Relaxed structures: In2Al2NP3

A uniaxial stress strained In2Al2NP3 along [010]. Positive strain is tensile. Indices refer to the conventional cell of the ordered crystal (Pmm2). The atoms and the rest of the lattice relaxed, so that the only stress is the imposed one.

In2Al2NP3 (Pmm2), relaxed in HSE06 (our DFT code):
{"group": "Pmm2", "cell": {"a": 3.881, "b": 7.662, "c": 5.348}, "sites": [["Al", "2h", 0.5, 0.2111, 0.525], ["In", "1a", 0, 0, 0.9396], ["In", "1b", 0, 0.5, 0.0199], ["N", "1c", 0.5, 0, 0.7152], ["P", "1d", 0.5, 0.5, 0.7239], ["P", "2g", 0, 0.2302, 0.2757]]}

In2Al2NP3 (Pmm2), relaxed in rVV10 (our DFT code):
{"group": "Pmm2", "cell": {"a": 3.929, "b": 7.752, "c": 5.418}, "sites": [["Al", "2h", 0.5, 0.2117, 0.5242], ["In", "1a", 0, 0, 0.9432], ["In", "1b", 0, 0.5, 0.0184], ["N", "1c", 0.5, 0, 0.7109], ["P", "1d", 0.5, 0.5, 0.7222], ["P", "2g", 0, 0.2315, 0.2785]]}

In2Al2NP3 (Pmm2), relaxed in r2SCAN+SOC (our DFT code):
{"group": "Pmm2", "cell": {"a": 3.888, "b": 7.673, "c": 5.35}, "sites": [["Al", "2h", 0.5, 0.2115, 0.5249], ["In", "1a", 0, 0, 0.9402], ["In", "1b", 0, 0.5, 0.0198], ["N", "1c", 0.5, 0, 0.7138], ["P", "1d", 0.5, 0.5, 0.7238], ["P", "2g", 0, 0.2306, 0.2763]]}

In2Al2NP3 (Pmm2), relaxed in HISS (our DFT code):
{"group": "Pmm2", "cell": {"a": 3.856, "b": 7.624, "c": 5.331}, "sites": [["Al", "2h", 0.5, 0.211, 0.5249], ["In", "1a", 0, 0, 0.9397], ["In", "1b", 0, 0.5, 0.0206], ["N", "1c", 0.5, 0, 0.7159], ["P", "1d", 0.5, 0.5, 0.7254], ["P", "2g", 0, 0.23, 0.2743]]}

In2Al2NP3 (Pmm2), -3% uniaxial strain along [010], relaxed in HSE06 (our DFT code):
{"group": "Pmm2", "cell": {"a": 3.877, "b": 7.432, "c": 5.44}, "sites": [["Al", "2h", 0.5, 0.2123, 0.5226], ["In", "1a", 0, 0, 0.9374], ["In", "1b", 0, 0.5, 0.0179], ["N", "1c", 0.5, 0, 0.7171], ["P", "1d", 0.5, 0.5, 0.7276], ["P", "2g", 0, 0.229, 0.2775]]}

In2Al2NP3 (Pmm2), -3% uniaxial strain along [010], relaxed in PBEsol (VASP):
{"group": "Pmm2", "cell": {"a": 3.876, "b": 7.437, "c": 5.416}, "sites": [["Al", "2h", 0.5, 0.2127, 0.5229], ["In", "1a", 0, 0, 0.9371], ["In", "1b", 0, 0.5, 0.0177], ["N", "1c", 0.5, 0, 0.7176], ["P", "1d", 0.5, 0.5, 0.7267], ["P", "2g", 0, 0.2291, 0.2776]]}

In2Al2NP3 (Pmm2), -3% uniaxial strain along [010], relaxed in r2SCAN (our DFT code):
{"group": "Pmm2", "cell": {"a": 3.884, "b": 7.444, "c": 5.444}, "sites": [["Al", "2h", 0.5, 0.2128, 0.5225], ["In", "1a", 0, 0, 0.9381], ["In", "1b", 0, 0.5, 0.0175], ["N", "1c", 0.5, 0, 0.7157], ["P", "1d", 0.5, 0.5, 0.7273], ["P", "2g", 0, 0.2296, 0.2782]]}

In2Al2NP3 (Pmm2), -3% uniaxial strain along [010], relaxed in r2SCAN+SOC (our DFT code):
{"group": "Pmm2", "cell": {"a": 3.883, "b": 7.443, "c": 5.443}, "sites": [["Al", "2h", 0.5, 0.2128, 0.5225], ["In", "1a", 0, 0, 0.9382], ["In", "1b", 0, 0.5, 0.0175], ["N", "1c", 0.5, 0, 0.7157], ["P", "1d", 0.5, 0.5, 0.7274], ["P", "2g", 0, 0.2296, 0.2781]]}

In2Al2NP3 (Pmm2), -3% uniaxial strain along [010], relaxed in HISS (our DFT code):
{"group": "Pmm2", "cell": {"a": 3.852, "b": 7.395, "c": 5.422}, "sites": [["Al", "2h", 0.5, 0.2123, 0.5227], ["In", "1a", 0, 0, 0.9375], ["In", "1b", 0, 0.5, 0.0184], ["N", "1c", 0.5, 0, 0.7178], ["P", "1d", 0.5, 0.5, 0.7288], ["P", "2g", 0, 0.2289, 0.2761]]}

In2Al2NP3 (Pmm2), -1.5% uniaxial strain along [010], relaxed in HSE06 (our DFT code):
{"group": "Pmm2", "cell": {"a": 3.879, "b": 7.547, "c": 5.395}, "sites": [["Al", "2h", 0.5, 0.2117, 0.5238], ["In", "1a", 0, 0, 0.9385], ["In", "1b", 0, 0.5, 0.019], ["N", "1c", 0.5, 0, 0.7161], ["P", "1d", 0.5, 0.5, 0.7258], ["P", "2g", 0, 0.2296, 0.2766]]}

In2Al2NP3 (Pmm2), -1.5% uniaxial strain along [010], relaxed in PBEsol (VASP):
{"group": "Pmm2", "cell": {"a": 3.878, "b": 7.552, "c": 5.368}, "sites": [["Al", "2h", 0.5, 0.2121, 0.5243], ["In", "1a", 0, 0, 0.9383], ["In", "1b", 0, 0.5, 0.0186], ["N", "1c", 0.5, 0, 0.7166], ["P", "1d", 0.5, 0.5, 0.7245], ["P", "2g", 0, 0.2297, 0.2767]]}

In2Al2NP3 (Pmm2), -1.5% uniaxial strain along [010], relaxed in r2SCAN (our DFT code):
{"group": "Pmm2", "cell": {"a": 3.886, "b": 7.559, "c": 5.398}, "sites": [["Al", "2h", 0.5, 0.2121, 0.5237], ["In", "1a", 0, 0, 0.9391], ["In", "1b", 0, 0.5, 0.0188], ["N", "1c", 0.5, 0, 0.7147], ["P", "1d", 0.5, 0.5, 0.7255], ["P", "2g", 0, 0.23, 0.2773]]}

In2Al2NP3 (Pmm2), -1.5% uniaxial strain along [010], relaxed in r2SCAN+SOC (our DFT code):
{"group": "Pmm2", "cell": {"a": 3.885, "b": 7.559, "c": 5.397}, "sites": [["Al", "2h", 0.5, 0.2122, 0.5237], ["In", "1a", 0, 0, 0.9391], ["In", "1b", 0, 0.5, 0.0187], ["N", "1c", 0.5, 0, 0.7147], ["P", "1d", 0.5, 0.5, 0.7256], ["P", "2g", 0, 0.2301, 0.2772]]}

In2Al2NP3 (Pmm2), -1.5% uniaxial strain along [010], relaxed in HISS (our DFT code):
{"group": "Pmm2", "cell": {"a": 3.854, "b": 7.51, "c": 5.377}, "sites": [["Al", "2h", 0.5, 0.2117, 0.5238], ["In", "1a", 0, 0, 0.9386], ["In", "1b", 0, 0.5, 0.0195], ["N", "1c", 0.5, 0, 0.7169], ["P", "1d", 0.5, 0.5, 0.727], ["P", "2g", 0, 0.2294, 0.2752]]}

In2Al2NP3 (Pmm2), +1.5% uniaxial strain along [010], relaxed in HSE06 (our DFT code):
{"group": "Pmm2", "cell": {"a": 3.884, "b": 7.777, "c": 5.3}, "sites": [["Al", "2h", 0.5, 0.2104, 0.5261], ["In", "1a", 0, 0, 0.9407], ["In", "1b", 0, 0.5, 0.0209], ["N", "1c", 0.5, 0, 0.7141], ["P", "1d", 0.5, 0.5, 0.7222], ["P", "2g", 0, 0.2307, 0.2749]]}

In2Al2NP3 (Pmm2), +1.5% uniaxial strain along [010], relaxed in PBEsol (VASP):
{"group": "Pmm2", "cell": {"a": 3.884, "b": 7.782, "c": 5.265}, "sites": [["Al", "2h", 0.5, 0.2109, 0.527], ["In", "1a", 0, 0, 0.9408], ["In", "1b", 0, 0.5, 0.0201], ["N", "1c", 0.5, 0, 0.7145], ["P", "1d", 0.5, 0.5, 0.7201], ["P", "2g", 0, 0.2312, 0.2752]]}

In2Al2NP3 (Pmm2), +1.5% uniaxial strain along [010], relaxed in r2SCAN (our DFT code):
{"group": "Pmm2", "cell": {"a": 3.891, "b": 7.79, "c": 5.302}, "sites": [["Al", "2h", 0.5, 0.2107, 0.526], ["In", "1a", 0, 0, 0.9411], ["In", "1b", 0, 0.5, 0.0209], ["N", "1c", 0.5, 0, 0.7127], ["P", "1d", 0.5, 0.5, 0.722], ["P", "2g", 0, 0.231, 0.2757]]}

In2Al2NP3 (Pmm2), +1.5% uniaxial strain along [010], relaxed in r2SCAN+SOC (our DFT code):
{"group": "Pmm2", "cell": {"a": 3.891, "b": 7.789, "c": 5.301}, "sites": [["Al", "2h", 0.5, 0.2107, 0.526], ["In", "1a", 0, 0, 0.9412], ["In", "1b", 0, 0.5, 0.0209], ["N", "1c", 0.5, 0, 0.7127], ["P", "1d", 0.5, 0.5, 0.7221], ["P", "2g", 0, 0.231, 0.2756]]}

In2Al2NP3 (Pmm2), +1.5% uniaxial strain along [010], relaxed in HISS (our DFT code):
{"group": "Pmm2", "cell": {"a": 3.858, "b": 7.738, "c": 5.284}, "sites": [["Al", "2h", 0.5, 0.2103, 0.526], ["In", "1a", 0, 0, 0.9408], ["In", "1b", 0, 0.5, 0.0217], ["N", "1c", 0.5, 0, 0.7149], ["P", "1d", 0.5, 0.5, 0.7237], ["P", "2g", 0, 0.2305, 0.2734]]}

In2Al2NP3 (Pmm2), +3% uniaxial strain along [010], relaxed in HSE06 (our DFT code):
{"group": "Pmm2", "cell": {"a": 3.887, "b": 7.892, "c": 5.25}, "sites": [["Al", "2h", 0.5, 0.2096, 0.5272], ["In", "1a", 0, 0, 0.9418], ["In", "1b", 0, 0.5, 0.0218], ["N", "1c", 0.5, 0, 0.7131], ["P", "1d", 0.5, 0.5, 0.7204], ["P", "2g", 0, 0.2312, 0.2742]]}

In2Al2NP3 (Pmm2), +3% uniaxial strain along [010], relaxed in PBEsol (VASP):
{"group": "Pmm2", "cell": {"a": 3.887, "b": 7.897, "c": 5.212}, "sites": [["Al", "2h", 0.5, 0.2101, 0.5284], ["In", "1a", 0, 0, 0.9423], ["In", "1b", 0, 0.5, 0.0208], ["N", "1c", 0.5, 0, 0.7134], ["P", "1d", 0.5, 0.5, 0.7178], ["P", "2g", 0, 0.2319, 0.2745]]}

In2Al2NP3 (Pmm2), +3% uniaxial strain along [010], relaxed in r2SCAN (our DFT code):
{"group": "Pmm2", "cell": {"a": 3.895, "b": 7.905, "c": 5.253}, "sites": [["Al", "2h", 0.5, 0.2099, 0.5271], ["In", "1a", 0, 0, 0.9422], ["In", "1b", 0, 0.5, 0.0218], ["N", "1c", 0.5, 0, 0.7117], ["P", "1d", 0.5, 0.5, 0.7203], ["P", "2g", 0, 0.2315, 0.2749]]}

In2Al2NP3 (Pmm2), +3% uniaxial strain along [010], relaxed in rVV10 (our DFT code):
{"group": "Pmm2", "cell": {"a": 3.934, "b": 7.985, "c": 5.322}, "sites": [["Al", "2h", 0.5, 0.2098, 0.5262], ["In", "1a", 0, 0, 0.9456], ["In", "1b", 0, 0.5, 0.0201], ["N", "1c", 0.5, 0, 0.709], ["P", "1d", 0.5, 0.5, 0.7186], ["P", "2g", 0, 0.2325, 0.2771]]}

In2Al2NP3 (Pmm2), +3% uniaxial strain along [010], relaxed in r2SCAN+SOC (our DFT code):
{"group": "Pmm2", "cell": {"a": 3.894, "b": 7.904, "c": 5.252}, "sites": [["Al", "2h", 0.5, 0.2099, 0.5271], ["In", "1a", 0, 0, 0.9422], ["In", "1b", 0, 0.5, 0.0218], ["N", "1c", 0.5, 0, 0.7117], ["P", "1d", 0.5, 0.5, 0.7204], ["P", "2g", 0, 0.2315, 0.2748]]}

In2Al2NP3 (Pmm2), +3% uniaxial strain along [010], relaxed in HISS (our DFT code):
{"group": "Pmm2", "cell": {"a": 3.861, "b": 7.853, "c": 5.237}, "sites": [["Al", "2h", 0.5, 0.2095, 0.527], ["In", "1a", 0, 0, 0.942], ["In", "1b", 0, 0.5, 0.0226], ["N", "1c", 0.5, 0, 0.714], ["P", "1d", 0.5, 0.5, 0.7221], ["P", "2g", 0, 0.2311, 0.2727]]}

In2Al2NP3 (Pmm2), +3% uniaxial strain along [010], other dimensions held, relaxed in HSE06 (our DFT code):
{"group": "Pmm2", "cell": {"a": 3.881, "b": 7.892, "c": 5.347}, "sites": [["Al", "2h", 0.5, 0.2093, 0.5264], ["In", "1a", 0, 0, 0.9433], ["In", "1b", 0, 0.5, 0.0218], ["N", "1c", 0.5, 0, 0.7127], ["P", "1d", 0.5, 0.5, 0.7223], ["P", "2g", 0, 0.2312, 0.2736]]}

In2Al2NP3 (Pmm2), +3% uniaxial strain along [010], other dimensions held, relaxed in PBEsol (VASP):
{"group": "Pmm2", "cell": {"a": 3.881, "b": 7.897, "c": 5.317}, "sites": [["Al", "2h", 0.5, 0.2098, 0.5274], ["In", "1a", 0, 0, 0.9435], ["In", "1b", 0, 0.5, 0.0211], ["N", "1c", 0.5, 0, 0.7131], ["P", "1d", 0.5, 0.5, 0.7203], ["P", "2g", 0, 0.2316, 0.2736]]}

In2Al2NP3 (Pmm2), +3% uniaxial strain along [010], other dimensions held, relaxed in r2SCAN (our DFT code):
{"group": "Pmm2", "cell": {"a": 3.889, "b": 7.905, "c": 5.351}, "sites": [["Al", "2h", 0.5, 0.2096, 0.5263], ["In", "1a", 0, 0, 0.9437], ["In", "1b", 0, 0.5, 0.0218], ["N", "1c", 0.5, 0, 0.7113], ["P", "1d", 0.5, 0.5, 0.7222], ["P", "2g", 0, 0.2314, 0.2743]]}

In2Al2NP3 (Pmm2), +3% uniaxial strain along [010], other dimensions held, relaxed in r2SCAN+SOC (our DFT code):
{"group": "Pmm2", "cell": {"a": 3.888, "b": 7.904, "c": 5.35}, "sites": [["Al", "2h", 0.5, 0.2097, 0.5263], ["In", "1a", 0, 0, 0.9437], ["In", "1b", 0, 0.5, 0.0218], ["N", "1c", 0.5, 0, 0.7113], ["P", "1d", 0.5, 0.5, 0.7223], ["P", "2g", 0, 0.2314, 0.2742]]}

In2Al2NP3 (Pmm2), +3% uniaxial strain along [010], other dimensions held, relaxed in HISS (our DFT code):
{"group": "Pmm2", "cell": {"a": 3.856, "b": 7.853, "c": 5.331}, "sites": [["Al", "2h", 0.5, 0.2093, 0.5263], ["In", "1a", 0, 0, 0.9434], ["In", "1b", 0, 0.5, 0.0225], ["N", "1c", 0.5, 0, 0.7136], ["P", "1d", 0.5, 0.5, 0.7239], ["P", "2g", 0, 0.231, 0.2721]]}
